Relaxed structures: Hf3TaFe4

One point defect at a time was put into Hf3TaFe4: Hf-on-Fe antisite (14-fold site); Hf vacancy (site 1 of 2); Hf vacancy (site 2 of 2). The perfect cell has 32 atoms. Its lattice was held, and the atoms relaxed.

A neutral Hf-on-Fe antisite (14-fold site) in Hf3TaFe4 (P4/mmm), 32-atom cell, spin-polarized, relaxed in PBEsol:
{"group": "I4mm", "cell": {"a": 6.149, "c": 24.714}, "sites": [["Fe", "2a", 0, 0, 0.0605], ["Fe", "2a", 0, 0, 0.1864], ["Fe", "2a", 0, 0, 0.312], ["Fe", "2a", 0, 0, 0.5621], ["Fe", "2a", 0, 0, 0.687], ["Fe", "2a", 0, 0, 0.8114], ["Fe", "2a", 0, 0, 0.9412], ["Fe", "4b", 0, 0.5, 0.0608], ["Fe", "4b", 0, 0.5, 0.1865], ["Fe", "4b", 0, 0.5, 0.3112], ["Fe", "4b", 0, 0.5, 0.4407], ["Hf", "2a", 0, 0, 0.4408], ["Hf", "8c", 0.2449, 0.2449, 0.8739], ["Hf", "8c", 0.2495, 0.2495, 0.2492], ["Hf", "8c", 0.2496, 0.2496, 0.6247], ["Ta", "8c", 0.2448, 0.2448, 0.0022]]}

A neutral Hf-on-Fe antisite (14-fold site) in Hf3TaFe4 (P4/mmm), 32-atom cell, spin-polarized, relaxed in r2SCAN (second run) (doubtful):
{"group": "I4mm", "cell": {"a": 6.215, "c": 24.969}, "sites": [["Fe", "2a", 0, 0, 0.0618], ["Fe", "2a", 0, 0, 0.1864], ["Fe", "2a", 0, 0, 0.3125], ["Fe", "2a", 0, 0, 0.5597], ["Fe", "2a", 0, 0, 0.6863], ["Fe", "2a", 0, 0, 0.8104], ["Fe", "2a", 0, 0, 0.9423], ["Fe", "4b", 0, 0.5, 0.0611], ["Fe", "4b", 0, 0.5, 0.1866], ["Fe", "4b", 0, 0.5, 0.3108], ["Fe", "4b", 0, 0.5, 0.4414], ["Hf", "2a", 0, 0, 0.4411], ["Hf", "8c", 0.2432, 0.2432, 0.8729], ["Hf", "8c", 0.2488, 0.2488, 0.6253], ["Hf", "8c", 0.2499, 0.2499, 0.2489], ["Ta", "8c", 0.243, 0.243, 0.0029]]}

A neutral Hf vacancy (site 1 of 2) in Hf3TaFe4 (P4/mmm), 32-atom cell, spin-polarized, relaxed in r2SCAN:
{"group": "I4/mmm", "cell": {"a": 6.216, "c": 24.958}, "sites": [["Fe", "16m", 0.2459, 0.2459, 0.0618], ["Fe", "16m", 0.2498, 0.2498, 0.3081], ["Hf", "2b", 0, 0, 0.5], ["Hf", "4c", 0, 0.5, 0], ["Hf", "4e", 0, 0, 0.1253], ["Hf", "4e", 0, 0, 0.372], ["Hf", "8g", 0, 0.5, 0.1261], ["Ta", "4d", 0, 0.5, 0.25], ["Ta", "4e", 0, 0, 0.2492]]}

A neutral Hf vacancy (site 1 of 2) in Hf3TaFe4 (P4/mmm), 32-atom cell, spin-polarized, relaxed in PBEsol:
{"group": "I4/mmm", "cell": {"a": 6.149, "c": 24.714}, "sites": [["Fe", "16m", 0.2445, 0.2445, 0.4354], ["Fe", "16m", 0.2486, 0.2486, 0.1918], ["Hf", "2b", 0, 0, 0.5], ["Hf", "4c", 0, 0.5, 0], ["Hf", "4e", 0, 0, 0.1177], ["Hf", "4e", 0, 0, 0.3746], ["Hf", "8g", 0, 0.5, 0.1247], ["Ta", "4d", 0, 0.5, 0.25], ["Ta", "4e", 0, 0, 0.2481]]}

A neutral Hf vacancy (site 2 of 2) in Hf3TaFe4 (P4/mmm), 32-atom cell, spin-polarized, relaxed in r2SCAN:
{"group": "I4mm", "cell": {"a": 6.216, "c": 24.958}, "sites": [["Fe", "8c", 0.2442, 0.2442, 0.6931], ["Fe", "8c", 0.2445, 0.2445, 0.0643], ["Fe", "8c", 0.2485, 0.2485, 0.3087], ["Fe", "8c", 0.2495, 0.2495, 0.4357], ["Hf", "2a", 0, 0, 0.3712], ["Hf", "2a", 0, 0, 0.4968], ["Hf", "2a", 0, 0, 0.6251], ["Hf", "2a", 0, 0, 0.8733], ["Hf", "2a", 0, 0, 0.9999], ["Hf", "4b", 0, 0.5, 0.0001], ["Hf", "4b", 0, 0.5, 0.1292], ["Hf", "4b", 0, 0.5, 0.3738], ["Ta", "2a", 0, 0, 0.2445], ["Ta", "2a", 0, 0, 0.7492], ["Ta", "4b", 0, 0.5, 0.2503]]}

A neutral Hf vacancy (site 2 of 2) in Hf3TaFe4 (P4/mmm), 32-atom cell, spin-polarized, relaxed in PBEsol:
{"group": "I4mm", "cell": {"a": 6.149, "c": 24.714}, "sites": [["Fe", "8c", 0.2451, 0.2451, 0.5629], ["Fe", "8c", 0.2457, 0.2457, 0.6926], ["Fe", "8c", 0.2489, 0.2489, 0.3084], ["Fe", "8c", 0.2492, 0.2492, 0.9362], ["Hf", "2a", 0, 0, 0.0077], ["Hf", "2a", 0, 0, 0.3727], ["Hf", "2a", 0, 0, 0.5002], ["Hf", "2a", 0, 0, 0.6248], ["Hf", "2a", 0, 0, 0.8761], ["Hf", "4b", 0, 0.5, 0.0007], ["Hf", "4b", 0, 0.5, 0.1251], ["Hf", "4b", 0, 0.5, 0.3743], ["Ta", "2a", 0, 0, 0.2441], ["Ta", "2a", 0, 0, 0.7496], ["Ta", "4b", 0, 0.5, 0.2491]]}
